Relaxed structures: LaNiGa3

In LaNiGa3, every Ni atom was replaced by Fe, Ru or Pt. Each began in the structure of LaNiGa3, and the atoms and the lattice relaxed within its symmetry.

LaNiGa3 (I4mm), relaxed in PBEsol (GPAW):
{"group": "I4mm", "cell": {"a": 4.259, "c": 10.155}, "sites": [["Ga", "2a", 0, 0, 0.4104], ["Ga", "4b", 0, 0.5, 0.2457], ["La", "2a", 0, 0, 0.9983], ["Ni", "2a", 0, 0, 0.6401]]}

LaFeGa3 (I4mm), spin-polarized, relaxed in PBEsol (GPAW):
{"group": "I4mm", "cell": {"a": 4.245, "c": 10.453}, "sites": [["Fe", "2a", 0, 0, 0.634], ["Ga", "2a", 0, 0, 0.4086], ["Ga", "4b", 0, 0.5, 0.2478], ["La", "2a", 0, 0, 0.0021]]}

LaRuGa3 (I4mm), relaxed in PBEsol (GPAW):
{"group": "I4mm", "cell": {"a": 4.244, "c": 10.775}, "sites": [["Ga", "2a", 0, 0, 0.4046], ["Ga", "4b", 0, 0.5, 0.2516], ["La", "2a", 0, 0, 0.0024], ["Ru", "2a", 0, 0, 0.63]]}

LaPtGa3 (I4mm), relaxed in PBEsol (GPAW):
{"group": "I4mm", "cell": {"a": 4.343, "c": 10.486}, "sites": [["Ga", "2a", 0, 0, 0.4028], ["Ga", "4b", 0, 0.5, 0.2532], ["La", "2a", 0, 0, 0.9949], ["Pt", "2a", 0, 0, 0.636]]}

LaPtGa3 (I4mm), held on the lattice of LaNiGa3, relaxed in r2SCAN (VASP):
{"group": "I4mm", "cell": {"a": 4.276, "c": 10.224}, "sites": [["Ga", "2a", 0, 0, 0.3988], ["Ga", "4b", 0, 0.5, 0.2549], ["La", "2a", 0, 0, 0.9968], ["Pt", "2a", 0, 0, 0.6348]]}

LaPtGa3 (I4mm), held on the lattice of LaNiGa3, relaxed in PBEsol (GPAW):
{"group": "I4mm", "cell": {"a": 4.259, "c": 10.155}, "sites": [["Ga", "2a", 0, 0, 0.3993], ["Ga", "4b", 0, 0.5, 0.2549], ["La", "2a", 0, 0, 0.9963], ["Pt", "2a", 0, 0, 0.6348]]}
